Relaxed structures: VS2

In a sheet of VS2, one V atom in 12 was replaced by Hf or Bi. All runs used one cell of 36 atoms, in which the atoms and the in-plane lattice relaxed.

Hf substituting for V in a sheet of VS2, 1 in 12, spin-polarized, relaxed in PBEsol:
36
Lattice="0 10.9737 0 -9.5035 -5.4869 0 0 0 15.9333" pbc="T T F"
S -7.794 -4.5 6.492
S -6.312 -1.808 6.492
S -3.182 -1.837 6.52
S -7.913 0.884 6.492
S -4.782 0.924 6.492
S -1.709 0.987 6.492
S -6.321 3.65 6.52
S -3.191 3.679 6.492
S 0 3.675 6.52
S -4.722 6.411 6.492
S -1.591 6.371 6.492
S 0 9 6.492
V -4.752 -2.743 7.967
V -7.86 -2.639 7.967
V -6.336 0 7.967
V -3.288 0 7.967
Hf 0 0 7.967
V -7.86 2.639 7.967
V -4.752 2.743 7.967
V -1.644 2.848 7.967
V -6.215 5.487 7.967
V -3.168 5.487 7.967
V 0 5.487 7.967
V -1.644 8.126 7.967
S -6.321 -3.65 9.413
S -1.709 -0.987 9.442
S -7.913 -0.884 9.442
S -4.782 -0.924 9.442
S -6.312 1.808 9.442
S -3.182 1.837 9.413
S 0 1.973 9.442
S -7.794 4.5 9.442
S -4.722 4.563 9.442
S -1.591 4.603 9.442
S -3.191 7.294 9.442
S 0 7.299 9.413

Bi substituting for V in a sheet of VS2, 1 in 12, relaxed in PBEsol:
36
Lattice="0.0324 11.1006 0 -9.7066 -5.5783 0 0 0 15.9333" pbc="T T F"
S -6.404 -1.855 6.469
S -3.322 -1.865 6.481
S -8.035 0.865 6.521
S -4.961 0.952 6.52
S -1.959 1.095 6.521
S -6.42 3.705 6.503
S -3.296 3.776 6.504
S -4.799 6.477 6.478
S -7.827 6.574 6.483
S -1.616 6.393 6.563
S 0 8.934 6.566
S -0.002 3.684 6.683
V -3.522 -0.037 7.939
Bi -0.103 0.026 7.894
V -1.861 8.236 7.928
V -7.826 -2.805 7.98
V -6.44 -0.13 7.974
V -9.48 0.002 7.992
V -7.806 2.722 8.011
V -4.829 2.839 8.01
V -1.821 3.027 8.037
V -6.283 5.507 7.986
V -3.251 5.627 7.974
V -4.835 8.229 7.962
S 0.021 7.422 9.301
S -9.664 -3.418 9.367
S -1.907 -1.089 9.407
S -6.371 1.782 9.435
S -3.249 1.813 9.398
S -7.861 4.5 9.44
S -1.623 4.736 9.448
S -4.924 -1.006 9.456
S -8.028 -0.926 9.458
S -4.793 4.606 9.467
S -6.397 7.341 9.478
S -3.299 7.35 9.484
